Relaxed structures: Bi12HfO20

Biaxial strain was applied to Bi12HfO20 in the (001) plane. Positive strain is tensile. The atoms and the rest of the lattice relaxed, so that the only stress is the imposed one.

Bi12HfO20 (I23), relaxed in r2SCAN (VASP):
{"group": "I23", "cell": {"a": 10.257}, "sites": [["Bi", "24f", 0.0129, 0.3196, 0.8234], ["Hf", "2a", 0, 0, 0], ["O", "8c", 0.11, 0.11, 0.11], ["O", "8c", 0.1849, 0.1849, 0.8151], ["O", "24f", 0.0134, 0.2523, 0.3661]]}

Bi12HfO20 (I23), +1.2% biaxial strain in the (001) plane, relaxed in r2SCAN (VASP):
{"group": "I222", "cell": {"a": 10.209, "b": 10.381, "c": 10.381}, "sites": [["Bi", "8k", 0.0132, 0.319, 0.822], ["Bi", "8k", 0.1766, 0.0158, 0.6808], ["Bi", "8k", 0.1808, 0.322, 0.4872], ["Hf", "2a", 0, 0, 0], ["O", "8k", 0.0119, 0.2549, 0.3664], ["O", "8k", 0.1102, 0.1086, 0.1096], ["O", "8k", 0.133, 0.4867, 0.756], ["O", "8k", 0.1863, 0.1855, 0.8142], ["O", "8k", 0.2458, 0.1339, 0.5136]]}

Bi12HfO20 (I23), +1.2% biaxial strain in the (001) plane, relaxed in PBEsol (VASP):
{"group": "I222", "cell": {"a": 10.132, "b": 10.301, "c": 10.301}, "sites": [["Bi", "8k", 0.0116, 0.3195, 0.8231], ["Bi", "8k", 0.1757, 0.014, 0.6801], ["Bi", "8k", 0.1803, 0.323, 0.4884], ["Hf", "2a", 0, 0, 0], ["O", "8k", 0.0111, 0.251, 0.3671], ["O", "8k", 0.1111, 0.1096, 0.1105], ["O", "8k", 0.1322, 0.4877, 0.7524], ["O", "8k", 0.1855, 0.1846, 0.815], ["O", "8k", 0.2494, 0.133, 0.5123]]}

Bi12HfO20 (I23), +2.4% biaxial strain in the (001) plane, relaxed in r2SCAN (VASP):
{"group": "I222", "cell": {"a": 10.161, "b": 10.504, "c": 10.504}, "sites": [["Bi", "8k", 0.0137, 0.3188, 0.8203], ["Bi", "8k", 0.1767, 0.0193, 0.6812], ["Bi", "8k", 0.1814, 0.3208, 0.4875], ["Hf", "2a", 0, 0, 0], ["O", "8k", 0.0102, 0.2573, 0.3669], ["O", "8k", 0.1106, 0.1073, 0.1089], ["O", "8k", 0.1323, 0.4869, 0.7591], ["O", "8k", 0.1877, 0.1863, 0.8132], ["O", "8k", 0.2447, 0.1343, 0.5144]]}

Bi12HfO20 (I23), +2.4% biaxial strain in the (001) plane, relaxed in PBEsol (VASP):
{"group": "I222", "cell": {"a": 10.089, "b": 10.423, "c": 10.423}, "sites": [["Bi", "8k", 0.012, 0.319, 0.8214], ["Bi", "8k", 0.1759, 0.0172, 0.6804], ["Bi", "8k", 0.1809, 0.3215, 0.4883], ["Hf", "2a", 0, 0, 0], ["O", "8k", 0.0094, 0.2536, 0.3676], ["O", "8k", 0.1112, 0.1083, 0.1099], ["O", "8k", 0.1313, 0.488, 0.7561], ["O", "8k", 0.1872, 0.1856, 0.8136], ["O", "8k", 0.2478, 0.1329, 0.5124]]}

Bi12HfO20 (I23), +3.6% biaxial strain in the (001) plane, relaxed in r2SCAN (VASP):
{"group": "I222", "cell": {"a": 10.109, "b": 10.627, "c": 10.627}, "sites": [["Bi", "8k", 0.0142, 0.319, 0.8184], ["Bi", "8k", 0.1765, 0.0235, 0.6818], ["Bi", "8k", 0.1821, 0.3199, 0.4883], ["Hf", "2a", 0, 0, 0], ["O", "8k", 0.0083, 0.2601, 0.3676], ["O", "8k", 0.1111, 0.1061, 0.1079], ["O", "8k", 0.1319, 0.4871, 0.762], ["O", "8k", 0.1891, 0.1872, 0.8123], ["O", "8k", 0.2442, 0.1352, 0.5161]]}

Bi12HfO20 (I23), +3.6% biaxial strain in the (001) plane, relaxed in PBEsol (VASP):
{"group": "I222", "cell": {"a": 10.042, "b": 10.545, "c": 10.545}, "sites": [["Bi", "8k", 0.0126, 0.319, 0.8196], ["Bi", "8k", 0.1757, 0.0211, 0.6808], ["Bi", "8k", 0.1816, 0.3203, 0.4887], ["Hf", "2a", 0, 0, 0], ["O", "8k", 0.0075, 0.2567, 0.3683], ["O", "8k", 0.1114, 0.1071, 0.1092], ["O", "8k", 0.1308, 0.4883, 0.7595], ["O", "8k", 0.1888, 0.1867, 0.8124], ["O", "8k", 0.2467, 0.1332, 0.5132]]}

Bi12HfO20 (I23), +3.6% biaxial strain in the (001) plane, other dimensions held, relaxed in r2SCAN (VASP):
{"group": "I222", "cell": {"a": 10.258, "b": 10.627, "c": 10.627}, "sites": [["Bi", "8k", 0.0156, 0.3188, 0.8183], ["Bi", "8k", 0.178, 0.0223, 0.682], ["Bi", "8k", 0.1822, 0.3195, 0.4866], ["Hf", "2a", 0, 0, 0], ["O", "8k", 0.0087, 0.2627, 0.3679], ["O", "8k", 0.1102, 0.1062, 0.1075], ["O", "8k", 0.1319, 0.4879, 0.7636], ["O", "8k", 0.1892, 0.188, 0.8117], ["O", "8k", 0.2408, 0.1343, 0.5147]]}

Bi12HfO20 (I23), +3.6% biaxial strain in the (001) plane, other dimensions held, relaxed in PBEsol (VASP):
{"group": "I222", "cell": {"a": 10.179, "b": 10.545, "c": 10.545}, "sites": [["Bi", "8k", 0.014, 0.3189, 0.8194], ["Bi", "8k", 0.1771, 0.0201, 0.681], ["Bi", "8k", 0.1819, 0.3199, 0.4873], ["Hf", "2a", 0, 0, 0], ["O", "8k", 0.0078, 0.2594, 0.3687], ["O", "8k", 0.1107, 0.1073, 0.1086], ["O", "8k", 0.1307, 0.4891, 0.7611], ["O", "8k", 0.1889, 0.1874, 0.8118], ["O", "8k", 0.2433, 0.1324, 0.512]]}
